Crystal record: Ir3InB (R-3m)

The starting structure is a calculated one from the Alexandria database (agm005901006).

We optimised the atoms and lattice with plane-wave r2SCAN in VASP, keeping the symmetry. For comparison we relaxed it with PBEsol (Quantum ESPRESSO) and the machine-learned potential MACE-MPA-0.

Computing times, on virtual CPUs of a shared Intel Xeon server
Method | k-points | One run
r2SCAN (VASP) | 7×7×7 | not given
r2SCAN (GPAW) | 7×7×7 | 3.2 min on 8 CPUs
PBEsol (Quantum ESPRESSO) | 7×7×7 | not given
MACE-MPA-0 | n/a | under 1 s on 1 CPU
One run is the wall time to compute the 10-atom cell from scratch, at fixed geometry with those k-points, plus any analysis of its bands, orbitals and charges, which differs between methods.

The density of states is a broadened average over interpolated bands, and can be 20% or more from the value at the Fermi level itself.

data_Ir3InB
_symmetry_space_group_name_H-M 'R-3m'
_symmetry_Int_Tables_number 166
_cell_length_a 5.625
_cell_length_b 5.625
_cell_length_c 15.902
_cell_angle_alpha 90
_cell_angle_beta 90
_cell_angle_gamma 120
loop_
_atom_site_label
_atom_site_fract_x
_atom_site_fract_y
_atom_site_fract_z
B1 0 0 0.3295
In1 0 0 0.1028
Ir1 0.0094 0.5047 0.0884

Method | Formation energy (eV/atom) | Volume per atom (Å³) | Bulk modulus (GPa) | Density of states at E_F (states/eV per atom)
r2SCAN | −0.205 | 14.52 | n/a | 0.56
PBEsol | −0.145 | 14.18 | n/a | 0.62
MACE-MPA-0 | −0.148 | 14.76 | 187 | n/a

It has no band gap in r2SCAN, and the states at the Fermi level are mainly Ir d.

At 0 K, MACE-MPA-0 finds no imaginary vibration in a supercell of 80 atoms.